Relaxed structures: NiSiN2

Shear strain was applied to NiSiN2 between [11-20] and [0001]. The strain is the decrease of the right angle between them, in hundredths of a radian. Only the atoms relaxed in the strained cells.

NiSiN2 (P3m1), +1.5% shear strain between [11-20] and [0001], relaxed in PBEsol (VASP):
4
Lattice="1.4488 0.0109 2.5093 1.4488 0.0109 -2.5093 0.0401 5.3517 0" pbc="T T T"
Si 1.452 0.097 -0.835
N 1.462 1.831 -0.838
Ni 2.904 2.66 -0.002
N 0.047 4.82 0.002

NiSiN2 (P3m1), +3% shear strain between [11-20] and [0001], relaxed in PBEsol (VASP):
4
Lattice="1.4488 0.0217 2.5093 1.4488 0.0217 -2.5093 0.0802 5.3517 0" pbc="T T T"
Si 1.458 0.108 -0.836
N 1.472 1.842 -0.837
Ni 2.91 2.681 0
N 0.096 4.821 0.001

NiSiN2 (P3m1), +4.5% shear strain between [11-20] and [0001], relaxed in PBEsol (VASP):
4
Lattice="1.4488 0.0326 2.5093 1.4488 0.0326 -2.5093 0.1204 5.3517 0" pbc="T T T"
Si 1.463 0.119 -0.836
N 1.483 1.853 -0.837
Ni 2.916 2.702 0
N 0.143 4.822 0
